Trigonal NaLuMn6O8 from first principles

The starting structure is that of NaLuPd6O8 (Pm-3), with Pd replaced by Mn. With the Lu_3 pseudopotential, Lu's bonds to O and F come out up to about 1% shorter than in all-electron runs with the same functional, and volumes up to 4% smaller.

Method
VASP relaxed the atoms and the lattice in PBE+U, with PBE PAW potentials (O, Na_pv, Mn_pv, Lu_3), a 520 eV cutoff, Gaussian smearing of 0.05 eV, U = 3.9 eV on Mn d and 4×4×4 k-points along the computed cell's own vectors. r2SCAN was run once at that geometry, with no U, from the same starting spins. The spins are collinear and spin–orbit coupling is left out, so no moment has an orbital part. An atom's moment is the part within a sphere round it, so the atoms' moments needn't add up to the cell's. In a test, such moments on V to Ni lay typically 0.2 to 0.4 μB from measured ordered moments. In a test, a search of spin orders like the one below ended with antiparallel spins for three in four known antiferromagnets, and with parallel ones for seven in eight ferromagnets.

Computing times, on virtual CPUs of a shared Intel Xeon server
Method | k-points | Work | Runs | Total CPU time
PBE+U (VASP) | 4×4×4 | 1 cell of 16 atoms, relaxed | 42 | 4.4 h
r2SCAN (VASP) | 4×4×4 | 1 cell of 16 atoms, fixed geometry | 1 | 23 min
A total includes any relaxation, mostly from another method's geometry, and further runs for band edges, spin states, other properties or references, whose cells and meshes can differ.

The PBE+U formation energy is against the pure elements, each relaxed by the same method but with no U on Mn. It includes the fitted corrections of Wang et al. (2021) that the Materials Project uses: −0.687 eV for each O and −1.668 eV for each Mn. In a test on known compounds, such values lay typically 0.05 eV per atom from measured enthalpies, and over 0.18 in one case of ten. It doesn't show whether the crystal is stable against other compounds.

Results
Net spin moment of the 16-atom cell: PBE+U gives 0.00 μB, r2SCAN gives 0.00 μB
Formation energy: PBE+U gives −2.101 eV/atom
Volume: PBE+U gives 12.18 Å³ per atom

In PBE+U the state given has antiparallel spins that cancel, and a gap at the computed k-points. Its spins started with sizes of 5 μB on Mn. The crystal was first relaxed from a start with parallel spins, and two other patterns of signs were then tried at that geometry. The lower lay 133 meV per atom of Mn below the first state, so it was relaxed in its turn and is the one given. The first had parallel spins, with a net moment of 28.50 μB for this cell. An order that wasn't tried may lie lower. The relaxation kept the symmetry of the atoms and their starting spins. Any distortions of under 0.02 Å were then averaged out. The crystal started in the space group Pm-3 and ended in R3. That change may belong to this one state at 0 K, and need not be seen in a sample.

Structure
The crystal is trigonal (R3). Its 16-atom cell in POSCAR format:
NaLuMn6O8
1.0
5.876 0.7048 0.7048
0.7048 5.876 0.7048
0.7048 0.7048 5.876
O Na Mn Lu
8 1 6 1
Direct
0.2776 0.8015 0.1469
0.8015 0.1469 0.2776
0.1469 0.2776 0.8015
0.7883 0.7883 0.7883
0.6745 0.2762 0.8017
0.2762 0.8017 0.6745
0.8017 0.6745 0.2762
0.2734 0.2734 0.2734
0.4505 0.4505 0.4505
0.8293 0.4572 0.9987
0.4572 0.9987 0.8293
0.9987 0.8293 0.4572
0.479 0.9459 0.3376
0.9459 0.3376 0.479
0.3376 0.479 0.9459
0.9615 0.9615 0.9615

Spin moments in μB, in the same order of atoms:
PBE+U: 0.00 0.00 0.00 0.04 0.01 0.01 0.01 −0.04 0.00 4.54 4.54 4.54 −4.54 −4.54 −4.54 −0.03
r2SCAN: 0.01 0.01 0.01 0.09 0.01 0.01 0.01 −0.10 0.00 4.41 4.41 4.41 −4.42 −4.42 −4.42 −0.04